Relaxed structures: Nd2Ru2O7

In Nd2Ru2O7, one O atom in 28 (next to 4 Nd) was replaced by N or P. All runs used one cell of 44 atoms, in which the atoms and the lattice relaxed.

Nd2Ru2O7 (I41/amd), spin-polarized, relaxed in PBEsol:
{"group": "I4_1/amd", "origin": 2, "cell": {"a": 7.216, "c": 10.205}, "sites": [["Nd", "8c", 0, 0, 0], ["O", "4a", 0, 0.25, 0.875], ["O", "8e", 0, 0.25, 0.1687], ["O", "16g", 0.2061, 0.0439, 0.375], ["Ru", "8d", 0, 0, 0.5]]}

N substituting for O (next to 4 Nd) in Nd2Ru2O7 (I41/amd), 1 in 28, spin-polarized, relaxed in PBEsol:
{"group": "P-4m2", "cell": {"a": 7.213, "c": 10.2}, "sites": [["N", "1a", 0, 0, 0], ["Nd", "4j", 0, 0.2476, 0.8768], ["Nd", "4k", 0.2498, 0.5, 0.6257], ["O", "1c", 0.5, 0.5, 0.5], ["O", "2e", 0, 0, 0.2961], ["O", "2f", 0.5, 0.5, 0.2071], ["O", "2g", 0, 0.5, 0.0465], ["O", "2g", 0, 0.5, 0.4574], ["O", "2g", 0, 0.5, 0.7517], ["O", "4h", 0.2953, 0.2953, 0], ["O", "4i", 0.2063, 0.2063, 0.5], ["O", "8l", 0.2058, 0.2954, 0.2506], ["Ru", "4j", 0, 0.25, 0.3751], ["Ru", "4k", 0.25, 0.5, 0.1251]]}
